Computed properties of PbCdOCl2 (P21/c)

The starting structure is a calculated one from the Open Quantum Materials Database.

How was it computed?
The DFT code relaxed the cell in HSE06, with the DFT code's soft PAW datasets, plane waves to 420 eV, Gaussian smearing of 0.02 eV. A copy was also relaxed with r2SCAN and the machine-learned potential SevenNet-0.

Computing times, on virtual CPUs of a shared AMD EPYC server
Method | k-points | One run
HSE06 | 3×2×4 | 66 s on 4 CPUs
r2SCAN | 3×2×4 | 56 s on 2 CPUs
r2SCAN+rVV10 | 3×2×4 | 33 s on 2 CPUs
HSEsol | 2×1×2 | 60 s on 1 CPU
SevenNet-0 | n/a | under 1 s on 1 CPU
One run is the wall time to compute the 20-atom cell from scratch, at fixed geometry with those k-points, plus any analysis of its bands, orbitals and charges, which differs between methods.

Spin-orbit coupling is left out of the properties listed below, though the crystal holds Pb.

Where are the atoms?
{"space_group": "P21/c (No. 14)", "abc_angstrom": [6.397, 12.339, 6.002], "angles": [90, 95.32, 90], "sites": [["O", "4e", 0.3583, 0.2536, 0.0969], ["Cl", "4e", 0.0868, 0.8426, 0.2011], ["Cl", "4e", 0.6158, 0.0356, 0.2623], ["Cd", "4e", 0.5351, 0.3492, 0.3757], ["Pb", "4e", 0.1791, 0.1481, 0.3284]]}

Cd has 3 Cl at 2.51 to 2.73 and 2 O at 2.22 to 2.26 Å.

What does the calculation predict?
Property | Method and value
Band gap (eV) | HSE06 gives 4.45, r2SCAN gives 3.78
Formation energy (eV/atom) | HSE06 gives −1.229, r2SCAN gives −1.391, SevenNet-0 gives −1.219
Volume per atom (Å³) | HSE06 gives 23.59, r2SCAN gives 22.97, SevenNet-0 gives 24.28
Bulk modulus (GPa) | SevenNet-0 gives 22
Harmonic-mean electron mass (m_e) | r2SCAN gives 0.760

In HSE06 the gap is direct.

What is known of its stability?
At 0 K, PBEsol in a DFT program finds no imaginary vibration at the zone centre.